Relaxed structures: Pd2Si

Films of Pd2Si with (100) faces were cut to different thicknesses. Each has the bulk's composition, and bare surfaces. The in-plane lattice was held at the bulk's, and all atoms relaxed.

The (100) surface of Pd2Si (P4/nmm), 3.7 Å film, relaxed in r2SCAN (VASP):
6
Lattice="3.759 0 0 0 6.2183 0 0 0 14.8604" pbc="T T F"
Pd 0 6.122 6.359
Pd 1.88 2.295 6.813
Si 1.88 4.685 6.77
Pd 0 3.924 8.048
Si 0 1.534 8.09
Pd 1.88 0.097 8.502

The (100) surface of Pd2Si (P4/nmm), 3.7 Å film, relaxed in PBEsol (VASP):
6
Lattice="3.7205 0 0 0 6.2102 0 0 0 14.8604" pbc="T T F"
Pd 0 6.137 6.368
Si 1.86 4.672 6.738
Pd 1.86 2.28 6.828
Pd 0 3.93 8.033
Si 0 1.538 8.123
Pd 1.86 0.073 8.492

The (100) surface of Pd2Si (P4/nmm), 5.6 Å film, relaxed in r2SCAN (VASP):
9
Lattice="3.759 0 0 0 6.2183 0 0 0 16.7207" pbc="T T F"
Pd 0 6.123 6.386
Si 1.88 4.661 6.57
Pd 1.88 2.361 6.89
Pd 1.88 0.007 8.36
Si 0 1.557 8.36
Pd 0 3.966 8.36
Pd 1.88 2.361 9.831
Si 1.88 4.661 10.15
Pd 0 6.123 10.334

The (100) surface of Pd2Si (P4/nmm), 5.6 Å film, relaxed in PBEsol (VASP):
9
Lattice="3.7205 0 0 0 6.2102 0 0 0 16.7207" pbc="T T F"
Pd 0 6.13 6.402
Si 1.86 4.644 6.582
Pd 1.86 2.347 6.901
Pd 1.86 0.005 8.36
Si 0 1.562 8.36
Pd 0 3.971 8.36
Pd 1.86 2.347 9.82
Si 1.86 4.644 10.139
Pd 0 6.13 10.319

The (100) surface of Pd2Si (P4/nmm), 7.4 Å film, relaxed in r2SCAN (VASP):
12
Lattice="3.759 0 0 0 6.2183 0 0 0 18.5811" pbc="T T F"
Pd 0 6.041 6.341
Si 1.88 4.579 6.59
Pd 1.88 2.273 6.888
Si 0 1.5 8.202
Pd 0 3.889 8.334
Pd 1.88 6.13 8.354
Pd 0 0.088 10.227
Pd 1.88 2.329 10.247
Si 1.88 4.718 10.379
Pd 0 3.945 11.693
Si 0 1.64 11.991
Pd 1.88 0.178 12.24

The (100) surface of Pd2Si (P4/nmm), 7.4 Å film, relaxed in PBEsol (VASP):
12
Lattice="3.7205 0 0 0 6.2102 0 0 0 18.5811" pbc="T T F"
Pd 0 6.072 6.371
Si 1.86 4.591 6.605
Pd 1.86 2.292 6.922
Si 0 1.528 8.251
Pd 0 3.913 8.375
Pd 1.86 6.145 8.357
Pd 0 0.065 10.224
Pd 1.86 2.297 10.207
Si 1.86 4.682 10.33
Pd 0 3.918 11.659
Si 0 1.619 11.976
Pd 1.86 0.138 12.21

The (100) surface of Pd2Si (P4/nmm), 9.3 Å film, relaxed in r2SCAN (VASP):
15
Lattice="3.759 0 0 0 6.2183 0 0 0 20.4415" pbc="T T F"
Pd 0 6.09 6.343
Si 1.88 4.652 6.558
Pd 1.88 2.364 6.911
Si 0 1.557 8.239
Pd 1.88 6.203 8.319
Pd 0 3.926 8.474
Pd 0 0.108 10.221
Pd 1.88 2.338 10.221
Si 1.88 4.663 10.221
Pd 0 3.926 11.967
Pd 1.88 6.203 12.122
Si 0 1.557 12.203
Pd 1.88 2.364 13.531
Si 1.88 4.652 13.883
Pd 0 6.09 14.099

The (100) surface of Pd2Si (P4/nmm), 9.3 Å film, relaxed in PBEsol (VASP):
15
Lattice="3.7205 0 0 0 6.2102 0 0 0 20.4415" pbc="T T F"
Pd 0 6.105 6.377
Si 1.86 4.638 6.586
Pd 1.86 2.351 6.943
Si 0 1.563 8.276
Pd 1.86 6.192 8.337
Pd 0 3.931 8.478
Pd 0 0.096 10.221
Pd 1.86 2.318 10.221
Si 1.86 4.644 10.221
Pd 0 3.931 11.963
Pd 1.86 6.192 12.104
Si 0 1.563 12.166
Pd 1.86 2.351 13.498
Si 1.86 4.638 13.855
Pd 0 6.105 14.064
